Computed properties of B12AsP (R3m)

This crystal was built from B6P (R-3m) by replacing 50% of the P by As in an ordered pattern.

VASP relaxed the cell in PBEsol, with PBE PAW potentials (B, P, As), a 520 eV cutoff, Gaussian smearing of 0.02 eV. That geometry also served for the hybrid HSE06@PBE (GPAW). A copy was also relaxed with the machine-learned potential PET-OMat-S.

Computing times, on virtual CPUs of a shared Intel Xeon server
Method | k-points | One run
PBEsol (VASP) | 6×6×6 | not given
r2SCAN+D4 (VASP) | 6×6×6 | not given
HSE06@PBE (GPAW) | 3×3×3 | 34 s on 2 CPUs
PET-OMat-S | n/a | under 1 s on 1 CPU
One run is the wall time to compute the 14-atom cell from scratch, at fixed geometry with those k-points, plus any analysis of its bands, orbitals and charges, which differs between methods.

The formation energy's elemental references include orthorhombic P.

The crystal is trigonal (R3m). Its primitive cell in fractional coordinates:
a, b, c = 5.268, 5.268, 5.268 Å; α, β, γ = 70.11°, 70.11°, 70.11°
B 0.1786 0.7255 0.1786
B 0.1786 0.1786 0.7255
B 0.7255 0.1786 0.1786
B 0.2803 0.8169 0.8169
B 0.8169 0.2803 0.8169
B 0.8169 0.8169 0.2803
B 0.0145 0.3247 0.0145
B 0.0145 0.0145 0.3247
B 0.3247 0.0145 0.0145
B 0.6738 0.9854 0.9854
B 0.9854 0.6738 0.9854
B 0.9854 0.9854 0.6738
As 0.4044 0.4044 0.4044
P 0.6003 0.6003 0.6003

At 0 K, PBEsol finds no imaginary vibration at the zone centre. Its PBEsol energy of mixing from B6P and B6As in the R-3m structure is +4 meV/atom.

Property | PBEsol | HSE06@PBE | PET-OMat-S
Band gap (eV) | 2.50 | 3.32 | n/a
Formation energy (eV/atom) | −0.224 | n/a | −0.200
Volume per atom (Å³) | 8.93 | n/a | 9.04
Mean static permittivity | 8.0 | n/a | n/a

In PBEsol the gap is nearly direct; the valence edge is mainly B p.